Tetragonal K2ZnO2 from first principles

This crystal was derived from Na2ZnO2 (I4/mmm) by replacing Na by K.

We optimised the atoms and lattice with plane-wave r2SCAN in VASP, keeping the symmetry. We then ran the hybrid HSE06 (VASP) on the result.

Computing times, on virtual CPUs of a shared AMD EPYC server
Method | k-points | One run
r2SCAN (VASP) | 6×6×6 | 2 min on 1 CPU
mBJ (VASP) | 6×6×6 | 1.7 min on 1 CPU
OFR2 (VASP) | 6×6×6 | 66 s on 2 CPUs
HSE06 (VASP) | 4×4×4 | 5.8 min on 2 CPUs
DD-r2SCANH (VASP) | 4×4×4 | 5.3 min on 2 CPUs
One run is the wall time to compute the 5-atom cell from scratch, at fixed geometry with those k-points, plus any analysis of its bands, orbitals and charges, which differs between methods. One run of DD-r2SCANH (VASP) leaves out the run for its permittivity.

For the thermal conductivity, force constants were fitted to randomly displaced supercells, with k-meshes of their own, for the phonons' Boltzmann equation with three-phonon, four-phonon and isotope scattering. The crystal is perfect, ordered and at its 0 K volume, and conduction and scattering by electrons are left out. With r2SCAN or PBEsol, half of about 90 measured crystals came within a fifth and nine in ten within a factor of 2, not counting the softest and most anharmonic, for which no value is given. Heat that tunnels between modes is added, by Wigner's formula. Where no program gave Born charges under r2SCAN, PBEsol's were used, which in eleven tests changed a value by up to 4%. A learned potential lacks long-range dipole forces, and is typically 10 to 25% from DFT.

data_K2ZnO2
_symmetry_space_group_name_H-M 'I4/mmm'
_symmetry_Int_Tables_number 139
_cell_length_a 3.891
_cell_length_b 3.891
_cell_length_c 13.259
_cell_angle_alpha 90
_cell_angle_beta 90
_cell_angle_gamma 90
loop_
_atom_site_label
_atom_site_fract_x
_atom_site_fract_y
_atom_site_fract_z
O1 0 0 0.1322
K1 0 0 0.3334
Zn1 0 0 0

Property | Method and value
Band gap (eV) | r2SCAN gives 2.46, HSE06 gives 3.49
Formation energy (eV/atom) | r2SCAN gives −1.462
Volume per atom (Å³) | r2SCAN gives 20.07
Mean lattice thermal conductivity at 300 K (W/(m K)) | r2SCAN gives 3.71

In r2SCAN the gap is direct; the valence edge is mainly O p; the conduction edge is mainly O p and Zn d. The machine-learned potential PET-OMat-S disagrees on the mean lattice thermal conductivity at 300 K, giving 1.83 W/(m K). The hybrid DD-r2SCANH in the program VASP disagrees on the band gap, giving 5.15 eV.

At 0 K, PBEsol in the program VASP finds no imaginary vibration at the zone centre, though the machine-learned potential PET-OMat-S finds almost no stiffness against one strain.